Relaxed structures from a DFT study of B on Sb's site in GaSb (F-43m)

They can include metastable forms, forms that only their symmetry keeps from distorting, and reference structures, such as a clean host or a free molecule. Many lattices were held, and may come from another functional.

A supercell with the defect (1 B, 32 Ga and 31 Sb atoms, charge -2), relaxed in r2SCAN:
64
Lattice="0 12.2716 0 -12.2716 0 0 0 0 12.2716" pbc="T T T"
Ga -3.038 3.066 0.001
Ga -6.172 6.096 0.021
Ga 0 6.104 0
Ga -9.203 9.23 0
Ga -3.033 9.237 0.021
Ga -6.167 12.269 0.001
Ga -11.973 0.298 0.3
Ga -9.505 2.764 0.3
B -10.739 1.53 1.534
Sb -4.602 1.532 1.535
Sb -7.752 4.519 1.506
Sb -10.738 7.667 1.534
Sb -4.602 7.666 1.535
Sb -1.454 10.814 1.505
Sb -1.453 4.52 1.564
Sb -7.751 10.815 1.564
Ga -9.505 0.298 2.768
Ga -11.972 2.764 2.767
Ga -3.032 6.097 3.049
Ga -6.172 9.236 3.049
Ga -6.166 3.066 3.069
Ga -9.204 6.104 3.069
Ga -0.001 9.23 3.068
Ga -3.038 12.268 3.069
Sb -7.75 1.503 4.522
Sb -1.455 1.561 4.522
Sb -10.768 4.519 4.521
Sb -10.708 10.814 4.521
Sb -4.598 4.59 4.594
Sb -7.679 7.67 4.595
Sb -1.525 7.663 4.594
Sb -4.605 10.743 4.594
Ga -6.173 0.017 6.1
Ga -3.032 3.044 6.101
Ga -9.204 3.066 6.106
Ga -12.251 6.096 6.1
Ga -6.139 6.129 6.133
Ga -9.224 9.237 6.101
Ga -3.063 9.205 6.133
Ga 0 12.268 6.105
Sb -10.738 1.531 7.67
Sb -4.602 1.53 7.67
Sb -7.677 4.59 7.673
Sb -1.526 4.59 7.667
Sb -10.737 7.667 7.67
Sb -4.601 7.668 7.671
Sb -7.679 10.744 7.668
Sb -1.524 10.743 7.674
Ga -3.032 0.017 9.24
Ga -6.171 3.044 9.24
Ga 0 3.066 9.233
Ga -9.222 6.097 9.24
Ga -3.064 6.129 9.208
Ga -12.251 9.236 9.24
Ga -6.139 9.205 9.209
Ga -9.205 12.268 9.234
Sb -4.605 4.59 10.746
Sb -7.678 7.664 10.747
Sb -1.526 7.67 10.747
Sb -4.599 10.744 10.748
Sb -1.455 1.503 10.817
Sb -7.75 1.561 10.818
Sb -10.708 4.52 10.817
Sb -10.767 10.814 10.819

A supercell with the defect (1 B, 108 Ga and 107 Sb atoms, charge -2), relaxed in r2SCAN:
216
Lattice="0 18.4074 0 -18.4074 0 0 0 0 18.4074" pbc="T T T"
Ga -6.123 0.011 0.008
Ga -9.217 3.057 0.009
Ga -12.334 6.077 0.028
Ga -6.128 6.129 0.001
Ga -15.35 9.192 0.01
Ga -9.217 9.191 0.007
Ga -3.06 9.198 -0.001
Ga -18.397 12.286 0.007
Ga -12.278 12.28 0.002
Ga -6.122 12.285 0.005
Ga -9.21 15.347 0.001
Ga -3.009 15.399 0.02
Ga -18.099 0.307 0.302
Ga -15.65 2.757 0.31
B -16.879 1.528 1.538
Sb -10.769 1.534 1.535
Sb -4.572 1.534 1.532
Sb -13.901 4.509 1.509
Sb -7.67 4.594 1.534
Sb -16.875 7.641 1.534
Sb -10.766 7.643 1.529
Sb -4.575 7.644 1.537
Sb -13.81 10.737 1.535
Sb -7.669 10.737 1.534
Sb -1.527 10.737 1.533
Sb -16.873 13.834 1.533
Sb -10.764 13.833 1.541
Sb -4.574 13.834 1.525
Sb -7.67 16.88 1.534
Sb -1.441 16.963 1.5
Sb -1.444 4.512 1.565
Sb -13.897 16.961 1.564
Ga -15.642 0.307 2.758
Ga -18.099 2.765 2.76
Ga -3.009 6.081 3.043
Ga -12.329 15.398 3.045
Ga -9.217 0.011 3.058
Ga -12.316 3.074 3.074
Ga -6.121 3.058 3.058
Ga -15.335 6.094 3.074
Ga -9.211 6.128 3.065
Ga -18.396 9.192 3.059
Ga -12.278 9.197 3.068
Ga -6.121 9.192 3.06
Ga -15.348 12.285 3.058
Ga -9.215 12.285 3.062
Ga -3.058 12.281 3.063
Ga -6.126 15.349 3.064
Ga -0.002 15.386 3.07
Ga -3.019 18.405 3.069
Sb -13.898 1.505 4.511
Sb -1.442 1.567 4.51
Sb -16.904 4.512 4.512
Sb -16.839 16.963 4.509
Sb -7.669 1.534 4.597
Sb -10.747 4.594 4.596
Sb -4.585 4.593 4.591
Sb -13.812 7.659 4.597
Sb -7.667 7.663 4.596
Sb -1.525 7.655 4.594
Sb -16.872 10.737 4.598
Sb -10.74 10.738 4.599
Sb -4.594 10.737 4.594
Sb -13.813 13.821 4.594
Sb -7.669 13.812 4.596
Sb -1.524 13.817 4.593
Sb -10.755 16.883 4.593
Sb -4.589 16.882 4.592
Ga -12.33 0.025 6.076
Ga -6.125 0.003 6.127
Ga -3.007 3.048 6.076
Ga -15.334 3.076 6.09
Ga -9.209 3.067 6.129
Ga -18.384 6.079 6.078
Ga -12.273 6.132 6.133
Ga -6.125 6.125 6.125
Ga -15.339 9.197 6.131
Ga -9.201 9.201 6.131
Ga -3.056 9.197 6.125
Ga -18.402 12.282 6.128
Ga -12.28 12.28 6.126
Ga -6.133 12.273 6.129
Ga -3.062 15.345 6.131
Ga -15.36 15.399 6.077
Ga -9.211 15.351 6.124
Ga -0.001 18.404 6.086
Sb -16.873 1.535 7.639
Sb -10.766 1.529 7.642
Sb -4.572 1.542 7.641
Sb -16.88 7.643 7.645
Sb -16.864 13.834 7.643
Sb -13.813 4.595 7.66
Sb -7.668 4.597 7.667
Sb -1.524 4.593 7.656
Sb -10.738 7.668 7.669
Sb -4.596 7.665 7.664
Sb -13.808 10.738 7.667
Sb -7.668 10.738 7.667
Sb -1.527 10.738 7.663
Sb -10.741 13.811 7.666
Sb -4.599 13.808 7.668
Sb -13.814 16.883 7.655
Sb -7.67 16.88 7.664
Sb -1.523 16.883 7.657
Ga -15.348 0.012 9.189
Ga -9.216 0.008 9.19
Ga -3.058 0.003 9.193
Ga -18.397 3.058 9.19
Ga -12.279 3.067 9.196
Ga -6.122 3.061 9.19
Ga -15.342 6.128 9.196
Ga -9.205 6.13 9.205
Ga -3.058 6.126 9.194
Ga -18.401 9.192 9.191
Ga -12.275 9.201 9.205
Ga -6.131 9.2 9.199
Ga -15.344 12.285 9.191
Ga -9.206 12.274 9.199
Ga -3.061 12.274 9.202
Ga -18.402 15.35 9.195
Ga -6.133 15.346 9.202
Ga -12.281 15.35 9.195
Sb -13.81 1.533 10.739
Sb -7.669 1.533 10.738
Sb -1.529 1.534 10.737
Sb -16.873 4.593 10.738
Sb -10.744 4.595 10.741
Sb -4.599 4.598 10.737
Sb -13.811 7.662 10.74
Sb -7.67 7.668 10.738
Sb -1.529 7.664 10.736
Sb -16.873 10.738 10.738
Sb -10.739 10.737 10.738
Sb -4.599 10.737 10.736
Sb -13.809 13.809 10.738
Sb -7.668 13.807 10.737
Sb -1.527 13.813 10.738
Sb -16.872 16.881 10.739
Sb -10.74 16.877 10.737
Sb -4.595 16.881 10.738
Ga -18.398 0.011 12.285
Ga -12.278 0 12.279
Ga -6.121 0.009 12.285
Ga -15.349 3.056 12.286
Ga -9.218 3.058 12.285
Ga -3.06 3.068 12.277
Ga -18.405 6.128 12.277
Ga -12.285 6.122 12.283
Ga -6.138 6.13 12.273
Ga -15.347 9.19 12.284
Ga -9.208 9.199 12.275
Ga -3.064 9.202 12.27
Ga -18.401 12.284 12.283
Ga -12.276 12.271 12.273
Ga -6.132 12.273 12.273
Ga -15.341 15.346 12.278
Ga -9.202 15.343 12.272
Ga -3.057 15.35 12.279
Sb -16.877 1.534 13.837
Sb -10.768 1.539 13.835
Sb -4.573 1.531 13.834
Sb -13.82 4.591 13.826
Sb -7.675 4.596 13.811
Sb -1.528 4.595 13.815
Sb -16.87 7.642 13.833
Sb -10.745 7.663 13.811
Sb -4.602 7.668 13.806
Sb -13.812 10.735 13.812
Sb -7.671 10.736 13.807
Sb -1.531 10.738 13.808
Sb -16.882 13.833 13.832
Sb -10.739 13.806 13.807
Sb -4.599 13.809 13.808
Sb -13.814 16.88 13.816
Sb -7.669 16.879 13.809
Sb -1.526 16.883 13.821
Ga -9.212 0.001 15.345
Ga -6.129 3.068 15.346
Ga -3.065 6.134 15.34
Ga -6.138 9.201 15.344
Ga 0 9.198 15.344
Ga -15.342 12.281 15.345
Ga -9.206 12.27 15.344
Ga -3.059 12.28 15.347
Ga -12.274 15.344 15.342
Ga -6.127 15.349 15.348
Ga -3.01 0.024 15.397
Ga -12.334 3.042 15.401
Ga -0.007 3.076 15.384
Ga -15.368 6.078 15.4
Ga -9.217 6.123 15.352
Ga -12.285 9.192 15.351
Ga -18.386 15.398 15.397
Ga -15.336 18.402 15.383
Sb -7.671 1.534 16.877
Sb -10.759 4.591 16.887
Sb -4.592 4.596 16.879
Sb -13.818 7.651 16.885
Sb -7.674 7.662 16.879
Sb -1.528 7.659 16.878
Sb -16.874 10.737 16.877
Sb -10.744 10.735 16.879
Sb -4.599 10.738 16.876
Sb -13.812 13.816 16.88
Sb -7.669 13.809 16.877
Sb -1.527 13.82 16.881
Sb -10.748 16.88 16.882
Sb -4.588 16.882 16.881
Sb -1.445 1.504 16.965
Sb -13.9 1.558 16.967
Sb -16.847 4.509 16.968
Sb -16.903 16.961 16.965
Ga -3.022 3.076 18.401
Ga -0.007 6.093 18.401
Ga -15.333 15.383 18.401
Ga -12.316 18.401 18.403

A supercell with the defect (1 B, 32 Ga and 31 Sb atoms, charge -2), relaxed in HSE06 with r2SCAN's correction to the forces for the k-mesh:
64
Lattice="0 12.2056 0 -12.2056 0 0 0 0 12.2056" pbc="T T T"
Ga -6.136 6.069 0.017
Ga -9.153 9.185 -0.001
Ga -3.017 9.188 0.019
Ga -11.912 0.293 0.293
Ga -9.447 2.758 0.292
B -10.679 1.526 1.525
Sb -4.576 1.527 1.524
Sb -7.703 4.502 1.493
Sb -10.679 7.63 1.524
Sb -4.577 7.629 1.525
Sb -1.449 10.757 1.496
Sb -1.448 4.502 1.555
Sb -7.703 10.757 1.555
Ga -9.447 0.293 2.758
Ga -11.912 2.758 2.758
Ga -9.154 6.073 3.05
Ga -3.018 6.068 3.032
Ga -6.138 9.188 3.033
Ga -3.024 -0.001 3.051
Ga -6.132 3.052 3.05
Ga -0.001 9.183 3.051
Sb -7.703 1.496 4.5
Sb -1.45 1.556 4.5
Sb -10.709 4.502 4.5
Sb -10.65 10.756 4.5
Sb -4.574 4.57 4.569
Sb -7.637 7.631 4.569
Sb -1.518 7.625 4.569
Sb -4.58 10.686 4.57
Ga -6.138 0.018 6.069
Ga -0.001 0 6.073
Ga -3.017 3.032 6.068
Ga -9.153 3.052 6.072
Ga -12.187 6.067 6.069
Ga -6.105 6.1 6.099
Ga -9.174 9.188 6.068
Ga -3.047 9.157 6.099
Sb -10.679 1.527 7.626
Sb -4.577 1.526 7.628
Sb -7.634 4.572 7.63
Sb -1.519 4.57 7.626
Sb -10.681 7.629 7.628
Sb -4.576 7.63 7.627
Sb -7.636 10.686 7.626
Sb -1.518 10.687 7.631
Ga -9.154 0 9.183
Ga -3.017 0.019 9.188
Ga -6.136 3.034 9.187
Ga 0.001 3.052 9.183
Ga -9.172 6.07 9.187
Ga -3.049 6.1 9.156
Ga -12.187 9.188 9.189
Ga -6.105 9.157 9.157
Sb -4.578 4.571 10.685
Sb -7.634 7.627 10.685
Sb -1.519 7.631 10.687
Sb -4.574 10.687 10.687
Sb -1.448 1.496 10.754
Sb -7.703 1.558 10.753
Sb -10.647 4.503 10.754
Sb -10.709 10.757 10.755
Ga -6.132 0.001 12.204
Ga -3.021 3.052 12.204
Ga 0.001 6.073 12.204

A supercell with the defect (1 B, 32 Ga and 31 Sb atoms, charge -2), relaxed in PBEsol with r2SCAN's correction to the forces for the k-mesh:
64
Lattice="0 12.2541 0 -12.2541 0 0 0 0 12.2541" pbc="T T T"
Ga -6.159 0.001 0
Ga -3.032 3.064 0
Ga -6.164 6.089 0.022
Ga 0.001 6.096 -0.001
Ga -9.19 9.222 0
Ga -3.028 9.227 0.021
Ga -11.953 0.302 0.298
Ga -9.493 2.761 0.3
B -10.723 1.53 1.531
Sb -4.595 1.533 1.531
Sb -7.744 4.511 1.496
Sb -10.722 7.66 1.531
Sb -4.594 7.659 1.531
Sb -1.447 10.807 1.495
Sb -1.446 4.512 1.566
Sb -7.743 10.806 1.566
Ga -9.49 0.302 2.76
Ga -11.952 2.762 2.76
Ga -3.026 6.09 3.043
Ga -6.164 9.227 3.043
Ga -3.031 0.001 3.062
Ga -6.159 3.064 3.063
Ga -9.192 6.095 3.063
Ga 0 9.222 3.063
Sb -7.743 1.499 4.51
Sb -1.447 1.57 4.51
Sb -10.757 4.511 4.51
Sb -10.685 10.807 4.508
Sb -4.592 4.587 4.586
Sb -7.668 7.662 4.586
Sb -1.522 7.656 4.586
Sb -4.597 10.732 4.585
Ga -12.252 0.001 6.093
Ga -6.165 0.021 6.089
Ga -3.027 3.043 6.091
Ga -9.19 3.065 6.095
Ga -12.233 6.089 6.091
Ga -6.13 6.125 6.122
Ga -9.211 9.227 6.09
Ga -3.058 9.195 6.123
Sb -10.722 1.533 7.657
Sb -4.595 1.531 7.657
Sb -7.665 4.588 7.66
Sb -1.523 4.587 7.656
Sb -10.721 7.659 7.658
Sb -4.594 7.661 7.658
Sb -7.668 10.731 7.656
Sb -1.52 10.733 7.66
Ga -9.192 0 9.221
Ga -3.027 0.02 9.226
Ga -6.163 3.042 9.226
Ga 0.001 3.064 9.221
Ga -9.21 6.09 9.226
Ga -3.06 6.124 9.194
Ga -12.233 9.226 9.227
Ga -6.131 9.194 9.194
Sb -4.598 4.587 10.73
Sb -7.666 7.656 10.731
Sb -1.523 7.662 10.731
Sb -4.592 10.732 10.731
Sb -1.448 1.498 10.805
Sb -7.743 1.567 10.804
Sb -10.686 4.513 10.805
Sb -10.756 10.806 10.806
